Relaxed structures: MgSiP2

One point defect at a time was put into MgSiP2: Mg vacancy; P vacancy; Si-on-P antisite. The perfect cell has 32 atoms. Its lattice was held, and the atoms relaxed.

MgSiP2 (I-42d), relaxed in PBE (VASP):
{"group": "I-42d", "cell": {"a": 5.746, "c": 10.252}, "sites": [["Mg", "4b", 0, 0, 0.5], ["P", "8d", 0.2078, 0.75, 0.125], ["Si", "4a", 0, 0, 0]]}

A neutral Mg vacancy in MgSiP2 (I-42d), 32-atom cell, spin-polarized, relaxed in PBE (VASP):
{"group": "I-4", "cell": {"a": 8.126, "c": 20.504}, "sites": [["Mg", "2b", 0, 0, 0.5], ["Mg", "2c", 0, 0.5, 0.25], ["Mg", "2d", 0, 0.5, 0.75], ["Mg", "8g", 0.2433, 0.2475, 0.1231], ["P", "8g", 0.0177, 0.7692, 0.6858], ["P", "8g", 0.0199, 0.2694, 0.9415], ["P", "8g", 0.0219, 0.2703, 0.4367], ["P", "8g", 0.0241, 0.7719, 0.1882], ["Si", "4e", 0, 0, 0.2513], ["Si", "4f", 0, 0.5, 0.0021], ["Si", "8g", 0.2462, 0.2509, 0.8764]]}

A neutral P vacancy in MgSiP2 (I-42d), 32-atom cell, spin-polarized, relaxed in PBE (VASP):
{"group": "C2", "cell": {"a": 11.493, "b": 11.493, "c": 11.752, "beta": 119.27}, "sites": [["Mg", "4c", 0.1762, 0.2985, 0.6038], ["Mg", "4c", 0.1849, 0.8173, 0.6274], ["Mg", "4c", 0.1898, 0.564, 0.1256], ["Mg", "4c", 0.1937, 0.0561, 0.1283], ["P", "2a", 0, 0.4201, 0], ["P", "2a", 0, 0.9172, 0], ["P", "2b", 0, 0.6661, 0.5], ["P", "4c", 0.0965, 0.9462, 0.7446], ["P", "4c", 0.1005, 0.4256, 0.7398], ["P", "4c", 0.1071, 0.6853, 0.2547], ["P", "4c", 0.1086, 0.1891, 0.2443], ["P", "4c", 0.2461, 0.7097, 0.9942], ["P", "4c", 0.2483, 0.9602, 0.4986], ["Si", "4c", 0.0577, 0.8159, 0.8695], ["Si", "4c", 0.0616, 0.3108, 0.877], ["Si", "4c", 0.0623, 0.5589, 0.377], ["Si", "4c", 0.0676, 0.0774, 0.3808]]}

A neutral Si-on-P antisite in MgSiP2 (I-42d), 32-atom cell, spin-polarized, relaxed in PBE (VASP):
32
Lattice="5.7463 -5.7463 0 5.7463 5.7463 0 0 5.7463 10.2518" pbc="T T T"
Si 5.764 -0.016 0.004
P 4.551 -1.443 1.26
Si 1.179 1.437 1.281
P 6.942 1.437 1.281
P 4.551 4.316 1.303
Si 5.716 -2.841 2.616
Mg 3.006 0.021 2.588
Mg 8.604 -0.001 2.576
Si 5.764 2.889 2.559
P 7.194 4.11 3.818
P 7.16 -1.644 3.896
P 4.356 1.717 3.889
P 10.012 1.701 3.862
Si 2.863 2.881 5.131
Si 8.591 2.894 5.138
Mg 5.712 5.748 5.095
Mg 5.752 0.026 5.195
P 7.416 1.469 6.448
P 4.06 4.31 6.407
P 9.801 4.31 6.407
P 7.416 7.15 6.366
Mg 5.752 8.594 7.62
Mg 5.712 2.872 7.72
Si 2.863 5.739 7.684
Si 8.591 5.726 7.677
P 1.414 4.517 8.919
P 4.356 6.902 8.926
P 4.265 1.172 8.952
P 7.194 4.509 8.997
Si 11.462 5.714 10.198
Mg 3.006 8.598 10.226
Mg 8.604 8.621 10.238
